Relaxed structures: CoPd3Pt3

In CoPd3Pt3, the spins of the Co atoms were started parallel, alternating in sign from one plane of Co to the next, or absent. The atoms, the lattice and the sizes of the moments relaxed in each state.

CoPd3Pt3 (R3m), spins ferromagnetic, relaxed in PBEsol:
{"group": "R3m", "cell": {"a": 2.723, "c": 46.652}, "sites": [["Co", "3a", 0, 0, 0.8572], ["Pd", "3a", 0, 0, 0.2841], ["Pd", "3a", 0, 0, 0.4304], ["Pd", "3a", 0, 0, 0.9991], ["Pt", "3a", 0, 0, 0.1465], ["Pt", "3a", 0, 0, 0.5679], ["Pt", "3a", 0, 0, 0.7147]]}

CoPd3Pt3 (R3m), spins alternating (0001) planes, relaxed in PBEsol:
{"group": "R3m", "cell": {"a": 2.721, "c": 46.727}, "sites": [["Co", "3a", 0, 0, 0.1428], ["Pd", "3a", 0, 0, 0.0009], ["Pd", "3a", 0, 0, 0.5695], ["Pd", "3a", 0, 0, 0.716], ["Pt", "3a", 0, 0, 0.2853], ["Pt", "3a", 0, 0, 0.4321], ["Pt", "3a", 0, 0, 0.8534]]}

CoPd3Pt3 (started in R3m), spins alternating (11-20) planes, relaxed in PBEsol:
{"group": "Pm", "cell": {"a": 4.726, "b": 2.722, "c": 15.597, "beta": 95.63}, "sites": [["Co", "1a", 0.1431, 0, 0.4283], ["Co", "1b", 0.6429, 0.5, 0.4283], ["Pd", "1a", 0.0021, 0, 0.0027], ["Pd", "1a", 0.5677, 0, 0.7086], ["Pd", "1a", 0.7178, 0, 0.1479], ["Pd", "1b", 0.0677, 0.5, 0.7086], ["Pd", "1b", 0.2178, 0.5, 0.1479], ["Pd", "1b", 0.5021, 0.5, 0.0027], ["Pt", "1a", 0.284, 0, 0.8557], ["Pt", "1a", 0.432, 0, 0.2966], ["Pt", "1a", 0.8534, 0, 0.5602], ["Pt", "1b", 0.3534, 0.5, 0.5602], ["Pt", "1b", 0.784, 0.5, 0.8557], ["Pt", "1b", 0.932, 0.5, 0.2966]]}

CoPd3Pt3 (R3m), no spin, relaxed in PBEsol:
{"group": "R3m", "cell": {"a": 2.728, "c": 46.114}, "sites": [["Co", "3a", 0, 0, 0.8572], ["Pd", "3a", 0, 0, 0.2835], ["Pd", "3a", 0, 0, 0.431], ["Pd", "3a", 0, 0, 0.9989], ["Pt", "3a", 0, 0, 0.1471], ["Pt", "3a", 0, 0, 0.5673], ["Pt", "3a", 0, 0, 0.715]]}
